Tetragonal LaIr2Al2 from first principles

The starting structure is a calculated one from the Open Quantum Materials Database.

We optimised the atoms and lattice with plane-wave r2SCAN in our DFT code, keeping the symmetry. We then ran the hybrid HSE06 (our DFT code) on the result. For comparison we relaxed it with PBEsol (our DFT code) and the machine-learned potential PET-OMat-S.

Computing times, on virtual CPUs of a shared AMD EPYC server
Method | k-points | One run
r2SCAN (our DFT code) | 7×7×3 | 33 s on 1 CPU
r2SCAN (VASP) | 7×7×3 | not given
PBEsol (our DFT code) | 7×7×3 | 21 s on 1 CPU
MS-B86bl (VASP) | 7×7×3 | not given
r2SCAN+D3(BJ) (our DFT code) | 7×7×3 | 25 s on 1 CPU
HSE06 (our DFT code) | 7×7×3 | 73 s on 4 CPUs
PET-OMat-S | n/a | under 1 s on 1 CPU
One run is the wall time to compute the 10-atom cell from scratch, at fixed geometry with those k-points, plus any analysis of its bands, orbitals and charges, which differs between methods.

HSE06 tends to make a metal's bands too wide and its moments too large, so a GGA is often nearer to measurement. The density of states is a broadened average over interpolated bands, and can be 20% or more from the value at the Fermi level itself.

The crystal is tetragonal, P4/nmm (No. 129, origin choice 1), with a = 4.296 Å, c = 10.238 Å. Its sites are Al 2b (0, 0, 1/2), 2c (0, 1/2, 0.1190); La 2c (1/2, 0, 0.2392); Ir 2a (0, 0, 0), 2c (0, 1/2, 0.3679).

At 0 K, PBEsol finds no imaginary vibration at the zone centre.

Property | r2SCAN | HSE06 | PBEsol | PET-OMat-S
Formation energy (eV/atom) | −0.967 | n/a | −0.830 | −0.900
Volume per atom (Å³) | 18.89 | n/a | 18.54 | 19.13
Bulk modulus (GPa) | n/a | n/a | 141 | 126
Density of states at E_F (states/eV per atom) | 0.44 | 0.35 | 0.49 | n/a
Shear modulus (GPa) | n/a | n/a | 43 | 35
Debye temperature from elasticity (K) | n/a | n/a | 258 | 234
Highest phonon at Γ (cm⁻¹) | n/a | n/a | 380 | 365

It has no band gap in r2SCAN. It has none in HSE06 either.